Relaxed structures: HgZnSeTe

In HgZnSeTe, one Zn atom in 8 (next to 4 Te) was replaced by Cu, Cd or In. All runs used one cell of 32 atoms, in which the atoms and the lattice relaxed.

HgZnSeTe (P-4m2), relaxed in HSE06:
{"group": "P-4m2", "cell": {"a": 4.342, "c": 12.301}, "sites": [["Hg", "2e", 0, 0, 0.2681], ["Se", "2g", 0, 0.5, 0.6039], ["Te", "2g", 0, 0.5, 0.1238], ["Zn", "1b", 0.5, 0.5, 0], ["Zn", "1c", 0.5, 0.5, 0.5]]}

HgZnSeTe (P-4m2), relaxed in r2SCAN0+SOC:
{"group": "P-4m2", "cell": {"a": 4.308, "c": 12.184}, "sites": [["Hg", "2e", 0, 0, 0.2685], ["Se", "2g", 0, 0.5, 0.6039], ["Te", "2g", 0, 0.5, 0.1245], ["Zn", "1b", 0.5, 0.5, 0], ["Zn", "1c", 0.5, 0.5, 0.5]]}

Cu substituting for Zn (next to 4 Te) in HgZnSeTe (P-4m2), 1 in 8, relaxed in r2SCAN:
{"group": "I-4m2", "cell": {"a": 8.579, "c": 24.781}, "sites": [["Cu", "2a", 0, 0, 0], ["Hg", "16j", 0.2447, 0.2511, 0.1335], ["Se", "8i", 0, 0.2499, 0.3013], ["Se", "8i", 0, 0.2501, 0.8017], ["Te", "8i", 0, 0.243, 0.0591], ["Te", "8i", 0, 0.2505, 0.5614], ["Zn", "2b", 0, 0, 0.5], ["Zn", "2c", 0, 0.5, 0.25], ["Zn", "2d", 0, 0.5, 0.75], ["Zn", "4e", 0, 0, 0.2497], ["Zn", "4f", 0, 0.5, 0.0007]]}

Cu substituting for Zn (next to 4 Te) in HgZnSeTe (P-4m2), 1 in 8, relaxed in PBEsol:
{"group": "I-4m2", "cell": {"a": 8.513, "c": 24.585}, "sites": [["Cu", "2a", 0, 0, 0], ["Hg", "16j", 0.2449, 0.2509, 0.1334], ["Se", "8i", 0, 0.25, 0.3017], ["Se", "8i", 0, 0.25, 0.802], ["Te", "8i", 0, 0.2422, 0.059], ["Te", "8i", 0, 0.2507, 0.5614], ["Zn", "2b", 0, 0, 0.5], ["Zn", "2c", 0, 0.5, 0.25], ["Zn", "2d", 0, 0.5, 0.75], ["Zn", "4e", 0, 0, 0.2498], ["Zn", "4f", 0, 0.5, 0.0009]]}

Cd substituting for Zn (next to 4 Te) in HgZnSeTe (P-4m2), 1 in 8, relaxed in r2SCAN:
{"group": "I-4m2", "cell": {"a": 8.711, "c": 24.608}, "sites": [["Cd", "2a", 0, 0, 0], ["Hg", "16j", 0.2449, 0.2476, 0.6355], ["Se", "8i", 0, 0.2474, 0.2993], ["Se", "8i", 0, 0.2519, 0.8016], ["Te", "8i", 0, 0.2506, 0.5609], ["Te", "8i", 0, 0.2611, 0.0659], ["Zn", "2b", 0, 0, 0.5], ["Zn", "2c", 0, 0.5, 0.25], ["Zn", "2d", 0, 0.5, 0.75], ["Zn", "4e", 0, 0, 0.2479], ["Zn", "4f", 0, 0.5, 0.0007]]}

Cd substituting for Zn (next to 4 Te) in HgZnSeTe (P-4m2), 1 in 8, relaxed in PBEsol:
{"group": "I-4m2", "cell": {"a": 8.645, "c": 24.407}, "sites": [["Cd", "2b", 0, 0, 0.5], ["Hg", "16j", 0.2453, 0.2477, 0.1355], ["Se", "8i", 0, 0.2475, 0.7997], ["Se", "8i", 0, 0.2518, 0.3019], ["Te", "8i", 0, 0.2504, 0.0611], ["Te", "8i", 0, 0.261, 0.5657], ["Zn", "2a", 0, 0, 0], ["Zn", "2c", 0, 0.5, 0.25], ["Zn", "2d", 0, 0.5, 0.75], ["Zn", "4e", 0, 0, 0.252], ["Zn", "4f", 0, 0.5, 0.5004]]}

Cd substituting for Zn (next to 4 Te) in HgZnSeTe (P-4m2), 1 in 8, relaxed in HSE06:
{"group": "I-4m2", "cell": {"a": 8.728, "c": 24.664}, "sites": [["Cd", "2b", 0, 0, 0.5], ["Hg", "16j", 0.2459, 0.2479, 0.1352], ["Se", "8i", 0, 0.2477, 0.8004], ["Se", "8i", 0, 0.2517, 0.3024], ["Te", "8i", 0, 0.2503, 0.0616], ["Te", "8i", 0, 0.2605, 0.5659], ["Zn", "2a", 0, 0, 0], ["Zn", "2c", 0, 0.5, 0.25], ["Zn", "2d", 0, 0.5, 0.75], ["Zn", "4e", 0, 0, 0.2518], ["Zn", "4f", 0, 0.5, 0.5004]]}

Cd substituting for Zn (next to 4 Te) in HgZnSeTe (P-4m2), 1 in 8, relaxed in r2SCAN0+SOC:
{"group": "I-4m2", "cell": {"a": 8.66, "c": 24.427}, "sites": [["Cd", "2a", 0, 0, 0], ["Hg", "16j", 0.2456, 0.2478, 0.6355], ["Se", "8i", 0, 0.2475, 0.3003], ["Se", "8i", 0, 0.2518, 0.8024], ["Te", "8i", 0, 0.2503, 0.5619], ["Te", "8i", 0, 0.2606, 0.0663], ["Zn", "2b", 0, 0, 0.5], ["Zn", "2c", 0, 0.5, 0.25], ["Zn", "2d", 0, 0.5, 0.75], ["Zn", "4e", 0, 0, 0.248], ["Zn", "4f", 0, 0.5, 0.0004]]}

In substituting for Zn (next to 4 Te) in HgZnSeTe (P-4m2), 1 in 8, relaxed in r2SCAN:
{"group": "I-4m2", "cell": {"a": 8.714, "c": 24.878}, "sites": [["Hg", "16j", 0.2407, 0.2492, 0.6368], ["In", "2a", 0, 0, 0], ["Se", "8i", 0, 0.2486, 0.2996], ["Se", "8i", 0, 0.251, 0.8009], ["Te", "8i", 0, 0.2496, 0.5608], ["Te", "8i", 0, 0.2625, 0.0658], ["Zn", "2b", 0, 0, 0.5], ["Zn", "2c", 0, 0.5, 0.25], ["Zn", "2d", 0, 0.5, 0.75], ["Zn", "4e", 0, 0, 0.249], ["Zn", "4f", 0, 0.5, 0.5013]]}

In substituting for Zn (next to 4 Te) in HgZnSeTe (P-4m2), 1 in 8, relaxed in PBEsol:
{"group": "I-4m2", "cell": {"a": 8.653, "c": 24.629}, "sites": [["Hg", "16j", 0.2415, 0.2492, 0.6366], ["In", "2a", 0, 0, 0], ["Se", "8i", 0, 0.2486, 0.2998], ["Se", "8i", 0, 0.251, 0.8012], ["Te", "8i", 0, 0.2494, 0.561], ["Te", "8i", 0, 0.2637, 0.0661], ["Zn", "2b", 0, 0, 0.5], ["Zn", "2c", 0, 0.5, 0.25], ["Zn", "2d", 0, 0.5, 0.75], ["Zn", "4e", 0, 0, 0.249], ["Zn", "4f", 0, 0.5, 0.5016]]}

In substituting for Zn (next to 4 Te) in HgZnSeTe (P-4m2), 1 in 8, relaxed in HSE06:
{"group": "I-4m2", "cell": {"a": 8.739, "c": 24.889}, "sites": [["Hg", "16j", 0.2423, 0.2494, 0.6365], ["In", "2a", 0, 0, 0], ["Se", "8i", 0, 0.2488, 0.3007], ["Se", "8i", 0, 0.2509, 0.8018], ["Te", "8i", 0, 0.249, 0.5617], ["Te", "8i", 0, 0.262, 0.0655], ["Zn", "2b", 0, 0, 0.5], ["Zn", "2c", 0, 0.5, 0.25], ["Zn", "2d", 0, 0.5, 0.75], ["Zn", "4e", 0, 0, 0.2492], ["Zn", "4f", 0, 0.5, 0.5021]]}
